Relaxed structures: LaMn7O12

Hydrostatic pressure was applied to LaMn7O12. The atoms and the lattice relaxed at each pressure.

LaMn7O12 (Im-3), spin-polarized, relaxed in r2SCAN (VASP):
{"group": "Im-3", "cell": {"a": 7.462}, "sites": [["La", "2a", 0, 0, 0], ["Mn", "6b", 0, 0, 0.5], ["Mn", "8c", 0.25, 0.25, 0.25], ["O", "24g", 0, 0.1762, 0.309]]}

LaMn7O12 (Im-3), at 2 GPa, spin-polarized, relaxed in r2SCAN (VASP):
{"group": "Im-3", "cell": {"a": 7.438}, "sites": [["La", "2a", 0, 0, 0], ["Mn", "6b", 0, 0, 0.5], ["Mn", "8c", 0.25, 0.25, 0.25], ["O", "24g", 0, 0.1765, 0.3089]]}

LaMn7O12 (Im-3), at 2 GPa, spin-polarized, relaxed in PBEsol (VASP):
{"group": "Im-3", "cell": {"a": 7.371}, "sites": [["La", "2a", 0, 0, 0], ["Mn", "6b", 0, 0, 0.5], ["Mn", "8c", 0.25, 0.25, 0.25], ["O", "24g", 0, 0.1774, 0.3078]]}

LaMn7O12 (Im-3), at 4 GPa, spin-polarized, relaxed in r2SCAN (VASP):
{"group": "Im-3", "cell": {"a": 7.415}, "sites": [["La", "2a", 0, 0, 0], ["Mn", "6b", 0, 0, 0.5], ["Mn", "8c", 0.25, 0.25, 0.25], ["O", "24g", 0, 0.1768, 0.3088]]}

LaMn7O12 (Im-3), at 4 GPa, spin-polarized, relaxed in PBEsol (VASP):
{"group": "Im-3", "cell": {"a": 7.338}, "sites": [["La", "2a", 0, 0, 0], ["Mn", "6b", 0, 0, 0.5], ["Mn", "8c", 0.25, 0.25, 0.25], ["O", "24g", 0, 0.1781, 0.3076]]}

LaMn7O12 (Im-3), at 6 GPa, spin-polarized, relaxed in r2SCAN (VASP):
{"group": "Im-3", "cell": {"a": 7.394}, "sites": [["La", "2a", 0, 0, 0], ["Mn", "6b", 0, 0, 0.5], ["Mn", "8c", 0.25, 0.25, 0.25], ["O", "24g", 0, 0.1771, 0.3088]]}

LaMn7O12 (Im-3), at 6 GPa, spin-polarized, relaxed in PBEsol (VASP):
{"group": "Im-3", "cell": {"a": 7.303}, "sites": [["La", "2a", 0, 0, 0], ["Mn", "6b", 0, 0, 0.5], ["Mn", "8c", 0.25, 0.25, 0.25], ["O", "24g", 0, 0.1788, 0.3074]]}

LaMn7O12 (Im-3), at 8 GPa, spin-polarized, relaxed in r2SCAN (VASP):
{"group": "Im-3", "cell": {"a": 7.373}, "sites": [["La", "2a", 0, 0, 0], ["Mn", "6b", 0, 0, 0.5], ["Mn", "8c", 0.25, 0.25, 0.25], ["O", "24g", 0, 0.1773, 0.3087]]}

LaMn7O12 (Im-3), at 8 GPa, spin-polarized, relaxed in PBEsol (VASP):
{"group": "Im-3", "cell": {"a": 7.271}, "sites": [["La", "2a", 0, 0, 0], ["Mn", "6b", 0, 0, 0.5], ["Mn", "8c", 0.25, 0.25, 0.25], ["O", "24g", 0, 0.1796, 0.3072]]}
